Relaxed structures: Al6As5Sb

One point defect at a time was put into Al6As5Sb: Al vacancy (site 4 of 6); As vacancy (site 2 of 5); As interstitial. The perfect cell has 36 atoms. Its lattice was held, and the atoms relaxed.

A neutral Al vacancy (site 4 of 6) in Al6As5Sb (P3m1), 36-atom cell, spin-polarized, relaxed in PBE (VASP):
{"group": "P31m", "cell": {"a": 7.121, "c": 20.17}, "sites": [["Al", "1a", 0, 0, 0.9973], ["Al", "2b", "1/3", "2/3", 0.5138], ["Al", "2b", "1/3", "2/3", 0.9968], ["Al", "3c", 0, 0.3316, 0.6676], ["Al", "3c", 0, 0.3334, 0.1612], ["Al", "3c", 0, 0.6663, 0.8327], ["Al", "3c", 0, 0.6907, 0.3252], ["As", "1a", 0, 0, 0.8737], ["As", "2b", "1/3", "2/3", 0.8736], ["As", "3c", 0, 0.3161, 0.5446], ["As", "3c", 0, 0.3341, 0.0377], ["As", "3c", 0, 0.6665, 0.7094], ["As", "3c", 0, 0.6686, 0.202], ["Sb", "1a", 0, 0, 0.404], ["Sb", "2b", "1/3", "2/3", 0.3782]]}

A neutral As vacancy (site 2 of 5) in Al6As5Sb (P3m1), 36-atom cell, relaxed in PBE (VASP):
{"group": "P31m", "cell": {"a": 7.121, "c": 20.17}, "sites": [["Al", "1a", 0, 0, 0.2562], ["Al", "1a", 0, 0, 0.8382], ["Al", "2b", "1/3", "2/3", 0.3262], ["Al", "2b", "1/3", "2/3", 0.838], ["Al", "3c", 0, 0.3261, 0.5039], ["Al", "3c", 0, 0.3344, 0.0051], ["Al", "3c", 0, 0.6654, 0.6711], ["Al", "3c", 0, 0.6821, 0.1727], ["As", "1a", 0, 0, 0.7123], ["As", "2b", "1/3", "2/3", 0.2047], ["As", "2b", "1/3", "2/3", 0.713], ["As", "3c", 0, 0.3343, 0.8798], ["As", "3c", 0, 0.6624, 0.5458], ["As", "3c", 0, 0.6713, 0.047], ["Sb", "3c", 0, 0.2884, 0.3673]]}

A neutral As interstitial in Al6As5Sb (P3m1), 36-atom cell, relaxed in PBE (VASP):
37
Lattice="0 7.1206 0 -6.1666 -3.5603 0 0 0 20.1698" pbc="T T T"
As -4.108 2.183 0.551
As -0.008 2.254 0.632
As -2.041 5.814 0.632
Al -4.108 2.099 2.992
Al -0.086 2.208 3.093
Al -1.964 5.768 3.093
As -4.108 4.542 3.427
As -6.164 0.987 3.953
As -2.053 0.987 3.953
As -4.108 3.452 5.594
Al -5.991 1.741 6.336
Al -2.225 1.741 6.336
Al -4.108 -2.151 7.471
Sb -4.108 0.429 7.663
Sb -0.355 0.388 7.849
Sb -1.694 3.948 7.849
Al -4.108 0.138 10.347
Al -0.066 0.086 10.462
Al -1.984 3.646 10.462
As -4.108 2.489 11.124
As -6.112 -1.106 11.2
As -2.104 -1.106 11.2
Al -6.141 -1.167 13.644
Al -2.075 -1.167 13.644
Al -4.108 2.395 13.586
As -6.164 1.209 14.368
As -2.053 1.209 14.368
As -4.108 4.739 14.392
Al -6.162 1.137 16.822
Al -2.054 1.137 16.822
Al -4.108 4.674 16.826
As -4.108 -0.081 17.55
As -2.048 3.502 17.587
As -0.001 7.063 17.587
Al -4.108 -0.161 19.992
Al -6.16 3.438 20.036
Al -2.057 3.438 20.036
